Relaxed structures: La2FeO4

In La2FeO4, every La atom was replaced by Y, Ce or Lu. Each began in the structure of La2FeO4, and the atoms and the lattice relaxed within its symmetry.

La2FeO4 (I4/mmm), spin-polarized, unstable to distortion according to a learned potential, relaxed in rMS-RPBEl (VASP):
{"group": "I4/mmm", "cell": {"a": 3.855, "c": 12.987}, "sites": [["Fe", "2a", 0, 0, 0], ["La", "4e", 0, 0, 0.3604], ["O", "4c", 0, 0.5, 0], ["O", "4e", 0, 0, 0.1833]]}

Ce2FeO4 (I4/mmm), spin-polarized, unstable to distortion according to a learned potential, relaxed in r2SCAN (VASP) (doubtful):
{"group": "I4/mmm", "cell": {"a": 3.834, "c": 12.451}, "sites": [["Ce", "4e", 0, 0, 0.3614], ["Fe", "2a", 0, 0, 0], ["O", "4c", 0, 0.5, 0], ["O", "4e", 0, 0, 0.1808]]}

Lu2FeO4 (I4/mmm), spin-polarized, unstable to distortion according to a learned potential, relaxed in r2SCAN (VASP) (doubtful):
{"group": "I4/mmm", "cell": {"a": 3.712, "c": 11.909}, "sites": [["Fe", "2a", 0, 0, 0], ["Lu", "4e", 0, 0, 0.3624], ["O", "4c", 0, 0.5, 0], ["O", "4e", 0, 0, 0.1855]]}

Lu2FeO4 (I4/mmm), spin-polarized, unstable to distortion according to a learned potential, relaxed in rMS-RPBEl (VASP) (doubtful: the cells may be in different spin or electronic states, so their differences needn't come from the stated change):
{"group": "I4/mmm", "cell": {"a": 3.687, "c": 12.021}, "sites": [["Fe", "2a", 0, 0, 0], ["Lu", "4e", 0, 0, 0.3618], ["O", "4c", 0, 0.5, 0], ["O", "4e", 0, 0, 0.1858]]}

Lu2FeO4 (I4/mmm), held on the lattice of La2FeO4, spin-polarized, relaxed in PBEsol (VASP):
{"group": "I4/mmm", "cell": {"a": 3.765, "c": 12.854}, "sites": [["Fe", "2a", 0, 0, 0], ["Lu", "4e", 0, 0, 0.359], ["O", "4c", 0, 0.5, 0], ["O", "4e", 0, 0, 0.1882]]}

Lu2FeO4 (I4/mmm), held on the lattice of La2FeO4, spin-polarized, relaxed in r2SCAN (VASP):
{"group": "I4/mmm", "cell": {"a": 3.849, "c": 12.886}, "sites": [["Fe", "2a", 0, 0, 0], ["Lu", "4e", 0, 0, 0.3592], ["O", "4c", 0, 0.5, 0], ["O", "4e", 0, 0, 0.1896]]}
